Relaxed structures: NbGa3

In NbGa3, every Ga atom was replaced by Al, Ge or Pd. Each began in the structure of NbGa3, and the atoms and the lattice relaxed within its symmetry.

NbGa3 (I4/mmm), relaxed in WC (Quantum ESPRESSO):
{"group": "I4/mmm", "cell": {"a": 3.776, "c": 8.69}, "sites": [["Ga", "2b", 0, 0, 0.5], ["Ga", "4d", 0, 0.5, 0.25], ["Nb", "2a", 0, 0, 0]]}

NbGe3 (I4/mmm), unstable to distortion according to a learned potential, relaxed in WC (Quantum ESPRESSO):
{"group": "I4/mmm", "cell": {"a": 3.856, "c": 9.101}, "sites": [["Ge", "2b", 0, 0, 0.5], ["Ge", "4d", 0, 0.5, 0.25], ["Nb", "2a", 0, 0, 0]]}

NbPd3 (I4/mmm), relaxed in WC (Quantum ESPRESSO):
{"group": "I4/mmm", "cell": {"a": 3.889, "c": 7.983}, "sites": [["Nb", "2a", 0, 0, 0], ["Pd", "2b", 0, 0, 0.5], ["Pd", "4d", 0, 0.5, 0.25]]}

NbGe3 (I4/mmm), held on the lattice of NbGa3, relaxed in PBEsol (our DFT code):
{"group": "I4/mmm", "cell": {"a": 3.773, "c": 8.677}, "sites": [["Ge", "2b", 0, 0, 0.5], ["Ge", "4d", 0, 0.5, 0.25], ["Nb", "2a", 0, 0, 0]]}

NbGe3 (I4/mmm), held on the lattice of NbGa3, relaxed in WC (Quantum ESPRESSO):
{"group": "I4/mmm", "cell": {"a": 3.775, "c": 8.689}, "sites": [["Ge", "2b", 0, 0, 0.5], ["Ge", "4d", 0, 0.5, 0.25], ["Nb", "2a", 0, 0, 0]]}
